Relaxed structures: W2S2SeTe

In a sheet of W2S2SeTe, every W atom was replaced by Nb, Mo or Re. Each began in the structure of W2S2SeTe, and the atoms and the in-plane lattice relaxed within its symmetry.

A sheet of W2S2SeTe, relaxed in r2SCAN (VASP):
6
Lattice="5.6993 0 0 0 3.3084 0 0 0 16.5812" pbc="T T F"
Te 4.734 1.654 6.523
S 1.875 0 6.892
W 3.72 0 8.421
W 0.986 1.654 8.417
S 1.867 0 9.961
Se 4.735 1.654 10.054

A sheet of W2S2SeTe, relaxed in PBEsol (Quantum ESPRESSO):
6
Lattice="5.6186 0 0 0 3.266 0 0 0 16.5812" pbc="T T F"
Te 4.667 1.633 6.502
S 1.849 0 6.884
W 3.672 0 8.426
W 0.969 1.633 8.418
S 1.841 0 9.97
Se 4.668 1.633 10.07

A sheet of Nb2S2SeTe, relaxed in r2SCAN (VASP):
6
Lattice="6.0234 0 0 0 3.4687 0 0 0 16.6116" pbc="T T F"
Te 5.01 1.734 6.558
S 1.976 0 6.887
Nb 1.115 1.734 8.438
Nb 3.859 0 8.467
S 1.952 0 10.004
Se 5.026 1.734 10.015

A sheet of Nb2S2SeTe, relaxed in PBEsol (Quantum ESPRESSO):
6
Lattice="5.9714 0 0 0 3.3079 0 0 0 16.6116" pbc="T T F"
Te 4.994 1.654 6.466
S 1.967 0 6.887
Nb 1.071 1.654 8.442
Nb 3.82 0 8.478
S 1.958 0 10.026
Se 4.964 1.654 10.069

A sheet of Re2S2SeTe, unstable to distortion according to a learned potential, relaxed in r2SCAN (VASP):
6
Lattice="5.9903 0 0 0 3.1715 0 0 0 16.5407" pbc="T T F"
S 1.963 0 6.735
Te 5.051 1.586 6.732
Re 3.614 0 8.407
Re 1.246 1.586 8.397
Se 5.038 1.586 9.811
S 1.921 0 10.062

A sheet of Re2S2SeTe, unstable to distortion according to a learned potential, relaxed in PBEsol (Quantum ESPRESSO):
6
Lattice="5.9055 0 0 0 3.1232 0 0 0 16.5407" pbc="T T F"
S 1.942 0 6.713
Te 4.987 1.562 6.706
Re 3.546 0 8.417
Re 1.234 1.562 8.404
Se 4.97 1.562 9.819
S 1.888 0 10.085

A sheet of Re2S2SeTe, held on the lattice of W2S2SeTe, relaxed in r2SCAN (VASP):
6
Lattice="5.6998 0 0 0 3.3086 0 0 0 16.5812" pbc="T T F"
S 1.839 0 6.744
Te 4.799 1.654 6.727
Re 3.465 0 8.425
Re 1.223 1.654 8.423
Se 4.791 1.654 9.858
S 1.803 0 10.093

A sheet of Re2S2SeTe, held on the lattice of W2S2SeTe, relaxed in PBEsol (Quantum ESPRESSO):
6
Lattice="5.6189 0 0 0 3.266 0 0 0 16.5812" pbc="T T F"
S 1.82 0 6.734
Te 4.729 1.633 6.688
Re 3.423 0 8.436
Re 1.198 1.633 8.429
Se 4.722 1.633 9.878
S 1.773 0 10.103
